Relaxed structures: Pt3Si

In Pt3Si, one Si atom in 8 was replaced by Al, Ga or Sb. All runs used one cell of 32 atoms, in which the atoms and the lattice relaxed.

Pt3Si (Pnma), relaxed in HSE03:
{"group": "Pnma", "cell": {"a": 5.633, "b": 7.597, "c": 5.508}, "sites": [["Pt", "4c", 0.0061, 0.25, 0.919], ["Pt", "8d", 0.1809, 0.048, 0.3133], ["Si", "4c", 0.0853, 0.75, 0.5045]]}

Al substituting for Si in Pt3Si (Pnma), 1 in 8, relaxed in r2SCAN:
32
Lattice="-5.5855 0 -5.5291 5.6146 0 -5.5573 -5.6 -7.6559 0.0141" pbc="T T T"
Pt -0.998 -3.52 -9.342
Pt -0.99 -0.347 -9.341
Pt -2.743 -5.742 -8.639
Si -5.95 -5.742 -8.365
Si 0.418 -1.931 -8.263
Pt -2.852 -1.94 -7.955
Pt -4.563 -7.338 -7.28
Pt -4.563 -4.146 -7.28
Pt -7.305 -7.46 -6.605
Pt -7.305 -4.024 -6.605
Pt -1.788 -7.323 -6.536
Pt -1.788 -4.161 -6.536
Pt -5.626 -1.9 -5.885
Pt -0.026 -1.928 -5.899
Al -8.714 -5.742 -5.573
Si -2.386 -1.934 -5.576
Si 3.214 -1.894 -5.59
Si -3.215 -5.742 -5.436
Pt -5.583 -5.742 -5.191
Pt 0.049 -5.742 -5.156
Pt -3.805 -3.531 -4.496
Pt 1.803 -3.505 -4.538
Pt -3.797 -0.323 -4.524
Pt 1.795 -0.297 -4.51
Pt -1.005 -3.481 -3.798
Pt -1.012 -0.308 -3.799
Pt -2.707 -5.742 -3.049
Si -6.028 -5.742 -2.806
Si 0.404 -1.897 -2.719
Pt -2.867 -1.888 -2.412
Pt -4.6 -7.322 -1.726
Pt -4.6 -4.162 -1.726

Al substituting for Si in Pt3Si (Pnma), 1 in 8, relaxed in PBEsol:
32
Lattice="-5.471 0 -5.4763 5.517 0 -5.522 -5.494 -7.7332 0.0228" pbc="T T T"
Pt -0.991 -3.623 -9.279
Pt -0.984 -0.285 -9.273
Pt -2.644 -5.8 -8.472
Si -5.7 -5.8 -8.316
Si 0.3 -1.956 -8.157
Pt -2.819 -1.946 -7.968
Pt -4.44 -7.482 -7.202
Pt -4.44 -4.117 -7.202
Pt -7.144 -7.593 -6.548
Pt -1.708 -7.49 -6.504
Pt -1.708 -4.11 -6.504
Pt -7.144 -4.007 -6.548
Pt -5.534 -1.917 -5.751
Pt -0.04 -1.949 -5.774
Si -2.461 -1.939 -5.553
Si 3.033 -1.927 -5.576
Al -8.431 -5.8 -5.473
Si -2.998 -5.8 -5.381
Pt -5.428 -5.8 -5.223
Pt 0.057 -5.8 -5.189
Pt 1.742 -3.62 -4.482
Pt -3.752 -0.247 -4.459
Pt 1.74 -0.231 -4.472
Pt -3.754 -3.635 -4.449
Pt -1.007 -3.582 -3.774
Pt -1.014 -0.243 -3.779
Pt -2.612 -5.8 -2.964
Si -5.781 -5.8 -2.825
Si 0.277 -1.91 -2.658
Pt -2.842 -1.92 -2.469
Pt -4.471 -7.446 -1.691
Pt -4.471 -4.153 -1.691

Al substituting for Si in Pt3Si (Pnma), 1 in 8, relaxed in HSE03:
32
Lattice="-5.5519 0 -5.5152 5.5747 0 -5.5373 -5.5633 -7.6741 0.011" pbc="T T T"
Pt -1.001 -3.54 -9.312
Pt -0.994 -0.34 -9.31
Pt -2.706 -5.756 -8.592
Si -5.882 -5.756 -8.339
Si 0.374 -1.938 -8.23
Pt -2.857 -1.938 -7.944
Pt -4.531 -7.368 -7.262
Pt -4.531 -4.143 -7.262
Pt -7.262 -7.484 -6.588
Pt -7.262 -4.027 -6.588
Pt -1.771 -7.368 -6.519
Pt -1.771 -4.143 -6.519
Pt -5.604 -1.906 -5.86
Pt -0.04 -1.932 -5.871
Si -2.41 -1.93 -5.565
Si 3.153 -1.907 -5.576
Al -8.636 -5.756 -5.545
Si -3.151 -5.756 -5.431
Pt -5.527 -5.756 -5.191
Pt 0.042 -5.756 -5.145
Pt -3.787 -3.552 -4.489
Pt 1.781 -3.529 -4.519
Pt -3.782 -0.308 -4.508
Pt 1.776 -0.285 -4.5
Pt -1.005 -3.497 -3.784
Pt -1.013 -0.297 -3.786
Pt -2.673 -5.756 -3.047
Si -5.946 -5.756 -2.814
Si 0.363 -1.899 -2.704
Pt -2.868 -1.899 -2.418
Pt -4.561 -7.345 -1.722
Pt -4.561 -4.166 -1.722

Al substituting for Si in Pt3Si (Pnma), 1 in 8, relaxed in HSE06:
32
Lattice="-5.55 0 -5.5087 5.5708 0 -5.5287 -5.5604 -7.6685 0.01" pbc="T T T"
Pt -1.004 -3.537 -9.301
Pt -0.996 -0.34 -9.299
Pt -2.706 -5.751 -8.583
Si -5.884 -5.751 -8.324
Si 0.375 -1.936 -8.224
Pt -2.856 -1.936 -7.93
Pt -4.529 -7.362 -7.252
Pt -4.529 -4.141 -7.252
Pt -7.258 -7.477 -6.581
Pt -7.258 -4.026 -6.581
Pt -1.77 -7.363 -6.512
Pt -1.77 -4.14 -6.512
Pt -5.6 -1.905 -5.857
Pt -0.04 -1.93 -5.867
Si -2.406 -1.928 -5.553
Si 3.154 -1.906 -5.563
Al -8.636 -5.751 -5.541
Si -3.154 -5.751 -5.43
Pt -5.526 -5.751 -5.181
Pt 0.04 -5.751 -5.135
Pt -3.787 -3.548 -4.483
Pt 1.778 -3.525 -4.511
Pt -3.783 -0.309 -4.501
Pt 1.773 -0.286 -4.493
Pt -1.007 -3.494 -3.781
Pt -1.014 -0.297 -3.782
Pt -2.675 -5.751 -3.048
Si -5.945 -5.751 -2.806
Si 0.365 -1.898 -2.706
Pt -2.866 -1.898 -2.411
Pt -4.558 -7.34 -1.72
Pt -4.558 -4.163 -1.72

Ga substituting for Si in Pt3Si (Pnma), 1 in 8, relaxed in r2SCAN:
32
Lattice="-5.6312 0 -5.5266 5.6381 0 -5.5325 -5.6346 -7.6337 0.003" pbc="T T T"
Pt -1.039 -3.483 -9.338
Pt -1.029 -0.37 -9.336
Pt -2.758 -5.725 -8.628
Si -6.056 -5.725 -8.308
Si 0.447 -1.92 -8.297
Pt -2.87 -1.922 -7.887
Pt -4.59 -7.29 -7.261
Pt -4.59 -4.161 -7.261
Pt -7.344 -7.387 -6.623
Pt -7.344 -4.063 -6.623
Pt -1.801 -7.305 -6.532
Pt -1.801 -4.145 -6.532
Pt -5.66 -1.908 -5.932
Pt -0.026 -1.909 -5.935
Ga -8.834 -5.725 -5.567
Si -3.269 -5.725 -5.486
Si -2.371 -1.906 -5.525
Si 3.263 -1.911 -5.528
Pt -5.619 -5.725 -5.144
Pt -0.007 -5.725 -5.11
Pt -3.844 -3.491 -4.486
Pt 1.777 -3.458 -4.486
Pt -3.858 -0.359 -4.483
Pt 1.791 -0.326 -4.489
Pt -1.032 -3.447 -3.806
Pt -1.043 -0.334 -3.808
Pt -2.762 -5.725 -3.117
Si -6.078 -5.725 -2.78
Si 0.443 -1.896 -2.767
Pt -2.873 -1.895 -2.358
Pt -4.635 -7.3 -1.733
Pt -4.635 -4.15 -1.733

Ga substituting for Si in Pt3Si (Pnma), 1 in 8, relaxed in PBEsol:
32
Lattice="-5.4876 0 -5.4878 5.5199 0 -5.5198 -5.5038 -7.7274 0.016" pbc="T T T"
Pt -1.007 -3.613 -9.291
Pt -1.002 -0.29 -9.283
Pt -2.643 -5.796 -8.466
Si -5.735 -5.796 -8.323
Si 0.305 -1.951 -8.179
Pt -2.827 -1.939 -7.965
Pt -4.455 -7.472 -7.217
Pt -4.455 -4.119 -7.217
Pt -7.16 -7.569 -6.564
Pt -7.16 -4.022 -6.564
Pt -1.722 -7.493 -6.511
Pt -1.722 -4.098 -6.511
Pt -5.551 -1.921 -5.776
Pt -0.048 -1.943 -5.792
Si -2.459 -1.927 -5.557
Si 3.044 -1.937 -5.573
Ga -8.475 -5.796 -5.465
Si -3.004 -5.796 -5.395
Pt -5.421 -5.796 -5.229
Pt 0.024 -5.796 -5.191
Pt -3.767 -3.619 -4.459
Pt 1.728 -3.595 -4.47
Pt -3.775 -0.269 -4.454
Pt 1.736 -0.244 -4.475
Pt -1.018 -3.574 -3.78
Pt -1.023 -0.251 -3.787
Pt -2.632 -5.796 -2.992
Si -5.786 -5.796 -2.841
Si 0.289 -1.912 -2.675
Pt -2.843 -1.925 -2.461
Pt -4.49 -7.447 -1.702
Pt -4.49 -4.144 -1.702

Ga substituting for Si in Pt3Si (Pnma), 1 in 8, relaxed in HSE03:
32
Lattice="-5.5803 0 -5.5148 5.5895 0 -5.523 -5.5849 -7.6675 0.0041" pbc="T T T"
Pt -1.024 -3.523 -9.311
Pt -1.017 -0.358 -9.307
Pt -2.712 -5.751 -8.574
Si -5.947 -5.751 -8.307
Si 0.397 -1.934 -8.255
Pt -2.867 -1.93 -7.905
Pt -4.551 -7.349 -7.256
Pt -4.551 -4.152 -7.256
Pt -7.284 -7.453 -6.6
Pt -7.284 -4.048 -6.6
Pt -1.786 -7.367 -6.513
Pt -1.786 -4.134 -6.513
Pt -5.625 -1.911 -5.89
Pt -0.04 -1.922 -5.894
Ga -8.715 -5.751 -5.538
Si -3.182 -5.751 -5.455
Si -2.397 -1.917 -5.536
Si 3.188 -1.917 -5.54
Pt -5.542 -5.751 -5.172
Pt -0.005 -5.751 -5.117
Pt -3.811 -3.53 -4.482
Pt 1.767 -3.496 -4.489
Pt -3.818 -0.338 -4.485
Pt 1.774 -0.304 -4.486
Pt -1.022 -3.476 -3.788
Pt -1.029 -0.311 -3.792
Pt -2.703 -5.751 -3.086
Si -5.977 -5.751 -2.81
Si 0.392 -1.9 -2.736
Pt -2.872 -1.904 -2.386
Pt -4.592 -7.339 -1.73
Pt -4.592 -4.162 -1.73

Ga substituting for Si in Pt3Si (Pnma), 1 in 8, relaxed in HSE06:
32
Lattice="-5.5785 0 -5.5072 5.5858 0 -5.5136 -5.5822 -7.6626 0.0032" pbc="T T T"
Pt -1.027 -3.519 -9.298
Pt -1.02 -0.359 -9.295
Pt -2.712 -5.747 -8.565
Si -5.951 -5.747 -8.288
Si 0.399 -1.932 -8.249
Pt -2.865 -1.929 -7.888
Pt -4.548 -7.342 -7.244
Pt -4.548 -4.152 -7.244
Pt -7.281 -7.445 -6.593
Pt -7.281 -4.049 -6.593
Pt -1.784 -7.361 -6.504
Pt -1.784 -4.133 -6.504
Pt -5.622 -1.911 -5.887
Pt -0.04 -1.92 -5.89
Ga -8.716 -5.747 -5.534
Si -3.186 -5.747 -5.455
Si -2.393 -1.915 -5.522
Si 3.189 -1.917 -5.525
Pt -5.542 -5.747 -5.159
Pt -0.007 -5.747 -5.105
Pt -3.811 -3.526 -4.475
Pt 1.764 -3.492 -4.48
Pt -3.819 -0.339 -4.477
Pt 1.771 -0.306 -4.478
Pt -1.024 -3.472 -3.784
Pt -1.031 -0.312 -3.788
Pt -2.705 -5.747 -3.088
Si -5.977 -5.747 -2.798
Si 0.396 -1.899 -2.739
Pt -2.869 -1.903 -2.378
Pt -4.588 -7.335 -1.727
Pt -4.588 -4.159 -1.727

Sb substituting for Si in Pt3Si (Pnma), 1 in 8, relaxed in r2SCAN:
32
Lattice="-5.7421 0 -5.6492 5.6462 0 -5.5529 -5.6942 -7.6379 -0.0482" pbc="T T T"
Pt -1.134 -3.475 -9.477
Pt -1.117 -0.46 -9.443
Pt -2.866 -5.728 -8.734
Si -6.169 -5.728 -8.385
Si 0.405 -1.953 -8.407
Pt -2.978 -1.857 -7.941
Pt -4.699 -7.336 -7.448
Pt -4.699 -4.121 -7.448
Pt -7.427 -7.365 -6.752
Pt -7.427 -4.092 -6.752
Pt -1.946 -7.339 -6.652
Pt -1.946 -4.118 -6.652
Pt -5.725 -1.901 -6.085
Pt -0.031 -1.918 -6.037
Sb -9.172 -5.728 -5.706
Si -2.365 -1.949 -5.607
Si 3.33 -1.87 -5.559
Si -3.282 -5.728 -5.527
Pt -5.631 -5.728 -5.352
Pt -0.324 -5.728 -5.096
Pt -3.914 -3.498 -4.559
Pt 1.805 -3.317 -4.487
Pt -3.89 -0.502 -4.535
Pt 1.78 -0.321 -4.511
Pt -1.086 -0.344 -3.876
Pt -1.069 -3.359 -3.842
Pt -2.749 -5.728 -3.195
Si -6.194 -5.728 -3.053
Si 0.453 -1.866 -2.806
Pt -2.93 -1.962 -2.34
Pt -4.821 -7.235 -1.87
Pt -4.821 -4.222 -1.87

Sb substituting for Si in Pt3Si (Pnma), 1 in 8, relaxed in PBEsol:
32
Lattice="-5.4951 0 -5.512 5.5247 0 -5.5413 -5.5099 -7.8151 0.0147" pbc="T T T"
Pt -1.014 -3.65 -9.313
Pt -1.016 -0.287 -9.317
Si -5.685 -5.861 -8.369
Pt -2.579 -5.861 -8.405
Si 0.257 -1.959 -8.18
Pt -2.865 -1.942 -8.018
Pt -4.452 -7.577 -7.263
Pt -4.452 -4.146 -7.263
Pt -7.149 -7.717 -6.611
Pt -7.149 -4.006 -6.611
Pt -1.727 -7.635 -6.532
Pt -1.727 -4.087 -6.532
Pt -5.572 -1.954 -5.772
Pt -0.062 -1.953 -5.787
Si -2.502 -1.98 -5.59
Si 3.008 -1.928 -5.605
Sb -8.465 -5.861 -5.446
Si -2.934 -5.861 -5.418
Pt -5.381 -5.861 -5.309
Pt -0.046 -5.861 -5.24
Pt -3.778 -3.706 -4.478
Pt 1.707 -3.575 -4.479
Pt -3.803 -0.333 -4.464
Pt 1.732 -0.202 -4.493
Pt -1.031 -3.621 -3.791
Pt -1.029 -0.258 -3.787
Pt -2.585 -5.861 -2.996
Si -5.71 -5.861 -2.937
Si 0.243 -1.948 -2.653
Pt -2.88 -1.965 -2.491
Pt -4.519 -7.551 -1.733
Pt -4.519 -4.172 -1.733

Sb substituting for Si in Pt3Si (Pnma), 1 in 8, relaxed in HSE03:
32
Lattice="-5.6868 0 -5.5874 5.634 0 -5.535 -5.6604 -7.6669 -0.0262" pbc="T T T"
Pt -1.093 -3.498 -9.393
Pt -1.086 -0.443 -9.38
Pt -2.789 -5.75 -8.641
Si 0.408 -1.95 -8.351
Si -6.092 -5.75 -8.307
Pt -2.945 -1.888 -7.895
Pt -4.643 -7.354 -7.364
Pt -4.643 -4.146 -7.364
Pt -7.374 -7.416 -6.691
Pt -7.374 -4.085 -6.691
Pt -1.881 -7.373 -6.581
Pt -1.881 -4.127 -6.581
Pt -5.696 -1.917 -6.02
Pt -0.036 -1.916 -5.994
Sb -9.021 -5.75 -5.619
Si -2.371 -1.958 -5.556
Si -3.248 -5.75 -5.524
Si 3.289 -1.876 -5.53
Pt -5.595 -5.75 -5.272
Pt -0.229 -5.75 -5.066
Pt -3.888 -3.517 -4.52
Pt 1.79 -3.363 -4.484
Pt -3.87 -0.471 -4.51
Pt 1.772 -0.316 -4.494
Pt -1.06 -3.391 -3.819
Pt -1.066 -0.336 -3.832
Pt -2.72 -5.75 -3.185
Si -6.102 -5.75 -2.962
Si 0.435 -1.884 -2.79
Pt -2.919 -1.946 -2.334
Pt -4.74 -7.285 -1.814
Pt -4.74 -4.215 -1.814

Sb substituting for Si in Pt3Si (Pnma), 1 in 8, relaxed in HSE06:
32
Lattice="-5.679 0 -5.5782 5.6299 0 -5.5296 -5.6544 -7.6649 -0.0243" pbc="T T T"
Pt -1.088 -3.498 -9.379
Pt -1.082 -0.438 -9.367
Pt -2.783 -5.749 -8.629
Si -6.082 -5.749 -8.297
Si 0.409 -1.947 -8.34
Pt -2.94 -1.889 -7.887
Pt -4.637 -7.352 -7.351
Pt -4.637 -4.145 -7.351
Pt -7.367 -7.417 -6.68
Pt -7.367 -4.081 -6.68
Pt -1.874 -7.371 -6.571
Pt -1.874 -4.126 -6.571
Pt -5.691 -1.917 -6.008
Pt -0.036 -1.916 -5.984
Sb -9.004 -5.749 -5.609
Si -3.245 -5.749 -5.52
Si -2.37 -1.958 -5.549
Si 3.284 -1.874 -5.524
Pt -5.591 -5.749 -5.26
Pt -0.22 -5.749 -5.062
Pt -3.883 -3.518 -4.515
Pt 1.789 -3.365 -4.481
Pt -3.865 -0.467 -4.505
Pt 1.771 -0.315 -4.49
Pt -1.058 -3.394 -3.813
Pt -1.063 -0.334 -3.825
Pt -2.716 -5.749 -3.181
Si -6.093 -5.749 -2.95
Si 0.433 -1.885 -2.786
Pt -2.915 -1.943 -2.333
Pt -4.73 -7.286 -1.809
Pt -4.73 -4.211 -1.809
